Relaxed structures: BaMgGa

In BaMgGa, one Mg atom in 8 was replaced by Ca, Ag or In. All runs used one cell of 24 atoms, in which the atoms and the lattice relaxed.

BaMgGa (P4/nmm), relaxed in GAM (VASP):
{"group": "P4/nmm", "origin": 2, "cell": {"a": 4.827, "c": 8.361}, "sites": [["Ba", "2c", 0.25, 0.25, 0.3281], ["Ga", "2c", 0.25, 0.25, 0.7891], ["Mg", "2a", 0.25, 0.75, 0]]}

Ca substituting for Mg in BaMgGa (P4/nmm), 1 in 8, relaxed in r2SCAN (VASP):
{"group": "I-4m2", "cell": {"a": 9.651, "c": 16.104}, "sites": [["Ba", "8i", 0, 0.2496, 0.3307], ["Ba", "8i", 0, 0.2562, 0.8298], ["Ca", "2a", 0, 0, 0], ["Ga", "8i", 0, 0.2506, 0.5995], ["Ga", "8i", 0, 0.2625, 0.1031], ["Mg", "2b", 0, 0, 0.5], ["Mg", "4f", 0, 0.5, 0.0003], ["Mg", "8g", 0.2467, 0.2467, 0.5]]}

Ca substituting for Mg in BaMgGa (P4/nmm), 1 in 8, relaxed in PBEsol (VASP):
{"group": "I-4m2", "cell": {"a": 9.5, "c": 15.94}, "sites": [["Ba", "8i", 0, 0.2492, 0.329], ["Ba", "8i", 0, 0.2557, 0.8272], ["Ca", "2a", 0, 0, 0], ["Ga", "8i", 0, 0.2503, 0.6021], ["Ga", "8i", 0, 0.2628, 0.1057], ["Mg", "2b", 0, 0, 0.5], ["Mg", "4f", 0, 0.5, 0.5007], ["Mg", "8g", 0.2468, 0.2468, 0.5]]}

Ca substituting for Mg in BaMgGa (P4/nmm), 1 in 8, relaxed in GAM (VASP):
{"group": "I-4m2", "cell": {"a": 9.721, "c": 16.947}, "sites": [["Ba", "8i", 0, 0.2446, 0.3355], ["Ba", "8i", 0, 0.2581, 0.8325], ["Ca", "2a", 0, 0, 0], ["Ga", "8i", 0, 0.2496, 0.6045], ["Ga", "8i", 0, 0.2623, 0.1118], ["Mg", "2b", 0, 0, 0.5], ["Mg", "4f", 0, 0.5, 0.0001], ["Mg", "8g", 0.2462, 0.2462, 0.5]]}

Ag substituting for Mg in BaMgGa (P4/nmm), 1 in 8, relaxed in r2SCAN (VASP):
{"group": "I-4m2", "cell": {"a": 9.501, "c": 16.098}, "sites": [["Ag", "2a", 0, 0, 0], ["Ba", "8i", 0, 0.2464, 0.8334], ["Ba", "8i", 0, 0.2502, 0.3326], ["Ga", "8i", 0, 0.2468, 0.0955], ["Ga", "8i", 0, 0.2503, 0.5999], ["Mg", "2b", 0, 0, 0.5], ["Mg", "4f", 0, 0.5, 0.5012], ["Mg", "8g", 0.2499, 0.2499, 0.5]]}

Ag substituting for Mg in BaMgGa (P4/nmm), 1 in 8, relaxed in PBEsol (VASP):
{"group": "I-4m2", "cell": {"a": 9.36, "c": 15.874}, "sites": [["Ag", "2a", 0, 0, 0], ["Ba", "8i", 0, 0.2475, 0.8304], ["Ba", "8i", 0, 0.2503, 0.3299], ["Ga", "8i", 0, 0.2435, 0.0983], ["Ga", "8i", 0, 0.2505, 0.602], ["Mg", "2b", 0, 0, 0.5], ["Mg", "4f", 0, 0.5, 0.5005], ["Mg", "8g", 0.2493, 0.2493, 0]]}

Ag substituting for Mg in BaMgGa (P4/nmm), 1 in 8, relaxed in GAM (VASP):
{"group": "I-4m2", "cell": {"a": 9.656, "c": 16.653}, "sites": [["Ag", "2a", 0, 0, 0], ["Ba", "8i", 0, 0.2487, 0.8369], ["Ba", "8i", 0, 0.2503, 0.3348], ["Ga", "8i", 0, 0.2504, 0.1033], ["Ga", "8i", 0, 0.2509, 0.6065], ["Mg", "2b", 0, 0, 0.5], ["Mg", "4f", 0, 0.5, 0.5003], ["Mg", "8g", 0.248, 0.248, 0.5]]}

In substituting for Mg in BaMgGa (P4/nmm), 1 in 8, relaxed in r2SCAN (VASP):
{"group": "I-4m2", "cell": {"a": 9.506, "c": 16.194}, "sites": [["Ba", "8i", 0, 0.2469, 0.8324], ["Ba", "8i", 0, 0.2506, 0.3334], ["Ga", "8i", 0, 0.2496, 0.6006], ["Ga", "8i", 0, 0.2514, 0.1], ["In", "2a", 0, 0, 0], ["Mg", "2b", 0, 0, 0.5], ["Mg", "4f", 0, 0.5, 0.5023], ["Mg", "8g", 0.2487, 0.2487, 0.5]]}

In substituting for Mg in BaMgGa (P4/nmm), 1 in 8, relaxed in PBEsol (VASP):
{"group": "I-4m2", "cell": {"a": 9.391, "c": 15.941}, "sites": [["Ba", "8i", 0, 0.2466, 0.8304], ["Ba", "8i", 0, 0.2505, 0.331], ["Ga", "8i", 0, 0.2496, 0.6032], ["Ga", "8i", 0, 0.2512, 0.102], ["In", "2a", 0, 0, 0], ["Mg", "2b", 0, 0, 0.5], ["Mg", "4f", 0, 0.5, 0.5021], ["Mg", "8g", 0.2487, 0.2487, 0.5]]}

In substituting for Mg in BaMgGa (P4/nmm), 1 in 8, relaxed in GAM (VASP):
{"group": "I-4m2", "cell": {"a": 9.634, "c": 16.963}, "sites": [["Ba", "8i", 0, 0.2478, 0.8409], ["Ba", "8i", 0, 0.2485, 0.3411], ["Ga", "8i", 0, 0.2509, 0.6054], ["Ga", "8i", 0, 0.2538, 0.1067], ["In", "2a", 0, 0, 0], ["Mg", "2b", 0, 0, 0.5], ["Mg", "4f", 0, 0.5, 0.5007], ["Mg", "8g", 0.2497, 0.2497, 0.5]]}
